Co3NiCu2 (Cm)

The starting structure is that of Cu (Fm-3m), with 1/2 of the Cu replaced by Co and 1/6 of the Cu replaced by Ni in one ordered arrangement.

Method
We optimised the atoms and lattice with plane-wave PBE in VASP, keeping the symmetry. For comparison we relaxed it with the machine-learned potential MACE-MPA-0.

Computing times, on virtual CPUs of a shared server
Method | k-points | Work | Runs | Total CPU time
PBE (VASP) | 14×9×14 | 6 cells of 6 atoms, relaxed | 22 | 17 h
MACE-MPA-0 | n/a | 6 cells of 6 atoms, relaxed, some with phonons and elastic constants | 107 | 1.4 min
This crystal was computed as one of a series. A total includes any relaxation, mostly from another method's geometry, and further runs for band edges, spin states, other properties or references, whose cells and meshes can differ.

The density of states is a broadened average over interpolated bands, and can be 20% or more from the value at the Fermi level itself. The spins were started parallel, and another order may lie lower. The k-mesh alone can make changes of about 3% in the density of states, so its trend here is hardly resolved.

Structure
The crystal is monoclinic (Cm). Its primitive cell in extended XYZ format, in Å:
6
Lattice="-2.5041 0 0 0 4.3483 0.0003 1.252 2.1729 -6.202" pbc="T T T"
Co 0 4.353 -0.077
Co -1.252 3.629 -2.001
Co 0 1.441 -2.02
Ni -1.252 2.168 -0.033
Cu 0 2.899 -4.136
Cu -1.252 5.075 -4.136

Properties
Property | PBE | MACE-MPA-0
Formation energy (eV/atom) | 0.069 | 0.065
Spin moment per atom (μB) | 0.92 | n/a
Volume per atom (Å³) | 11.26 | 11.29
Bulk modulus (GPa) | n/a | 179
Density of states at E_F (states/eV per atom) | 1.01 | n/a

It has no band gap in PBE, and the states at the Fermi level are mainly Co d.

Stability
At 0 K, MACE-MPA-0 finds no imaginary vibration in a supercell of 48 atoms. In PBE it is unstable against its elements.